Relaxed structures: W2SeTe3

Sheets with different numbers of (001) layers were taken from layered W2SeTe3, stacked as in the bulk. Indices refer to the conventional cell of the ordered crystal (Pm). Each sheet stands free in vacuum, and its atoms and in-plane lattice relaxed.

W2SeTe3 (Pm), relaxed in rVV10:
{"group": "Pm", "cell": {"a": 6.357, "b": 3.487, "c": 7.08, "beta": 91.03}, "sites": [["Se", "1b", 0.9115, 0.5, 0.2514], ["Te", "1a", 0.3982, 0, 0.2043], ["Te", "1a", 0.7355, 0, 0.687], ["Te", "1b", 0.2469, 0.5, 0.772], ["W", "1a", 0.9993, 0, 0.0005], ["W", "1b", 0.6443, 0.5, 0.9719]]}

A sheet of W2SeTe3 (Pm), 1 layer, relaxed in r2SCAN+D3(BJ):
6
Lattice="3.4271 0 0 0 6.2496 0 0 0 16.9958" pbc="T T F"
Se 1.714 5.649 6.53
Te 0 2.469 6.861
W 0 6.248 8.279
W 1.714 4.029 8.482
Te 1.714 1.575 9.859
Te 0 4.641 10.468

A sheet of W2SeTe3 (Pm), 1 layer, relaxed in rVV10:
6
Lattice="3.4714 0 0 0 6.3366 0 0 0 16.9958" pbc="T T F"
Se 1.736 5.726 6.489
Te 0 2.503 6.829
W 0 6.331 8.276
W 1.736 4.089 8.485
Te 1.736 1.596 9.89
Te 0 4.709 10.511

A sheet of W2SeTe3 (Pm), 2 layers, relaxed in r2SCAN+D3(BJ):
12
Lattice="3.4283 0 0 0 6.252 0 0 0 24.0779" pbc="T T F"
Se 1.714 5.661 6.526
Te 0 2.478 6.857
W 0 0.008 8.274
W 1.714 4.039 8.479
Te 1.714 1.584 9.862
Te 0 4.651 10.458
Se 1.714 5.784 13.623
Te 0 2.585 13.948
W 0 0.119 15.367
W 1.714 4.149 15.562
Te 1.714 1.696 16.946
Te 0 4.76 17.549

A sheet of W2SeTe3 (Pm), 2 layers, relaxed in rVV10:
12
Lattice="3.48 0 0 0 6.3448 0 0 0 24.0779" pbc="T T F"
Se 1.74 5.736 6.476
Te 0 2.509 6.816
W 0 6.341 8.259
W 1.74 4.095 8.471
Te 1.74 1.597 9.878
Te 0 4.712 10.489
Se 1.74 5.881 13.595
Te 0 2.631 13.928
W 0 0.125 15.376
W 1.74 4.223 15.575
Te 1.74 1.727 16.987
Te 0 4.84 17.601

A sheet of W2SeTe3 (Pm), 4 layers, relaxed in r2SCAN+D3(BJ):
24
Lattice="3.4289 0 0 0 6.2541 0 0 0 38.2422" pbc="T T F"
Se 1.714 5.65 6.53
Te 0 2.466 6.861
W 0 6.249 8.277
W 1.714 4.027 8.483
Te 1.714 1.572 9.865
Te 0 4.639 10.462
Se 1.714 5.794 13.624
Te 0 2.592 13.95
W 0 0.128 15.367
W 1.714 4.157 15.564
Te 1.714 1.704 16.953
Te 0 4.768 17.543
Se 1.714 5.929 20.699
Te 0 2.727 21.025
W 0 0.263 22.441
W 1.714 4.293 22.638
Te 1.714 1.839 24.028
Te 0 4.903 24.617
Se 1.714 6.056 27.782
Te 0 2.856 28.108
W 0 0.39 29.526
W 1.714 4.421 29.72
Te 1.714 1.967 31.105
Te 0 5.033 31.707

A sheet of W2SeTe3 (Pm), 4 layers, relaxed in rVV10:
24
Lattice="3.4836 0 0 0 6.3521 0 0 0 38.2422" pbc="T T F"
Se 1.742 5.684 6.478
Te 0 2.453 6.818
W 0 6.289 8.259
W 1.742 4.041 8.472
Te 1.742 1.539 9.877
Te 0 4.659 10.488
Se 1.742 5.864 13.58
Te 0 2.61 13.914
W 0 0.103 15.358
W 1.742 4.204 15.561
Te 1.742 1.706 16.976
Te 0 4.82 17.578
Se 1.742 6.045 20.666
Te 0 2.791 21.002
W 0 0.284 22.444
W 1.742 4.385 22.646
Te 1.742 1.887 24.062
Te 0 5.001 24.664
Se 1.742 6.21 27.757
Te 0 2.956 28.093
W 0 0.447 29.537
W 1.742 4.55 29.736
Te 1.742 2.052 31.147
Te 0 5.168 31.761
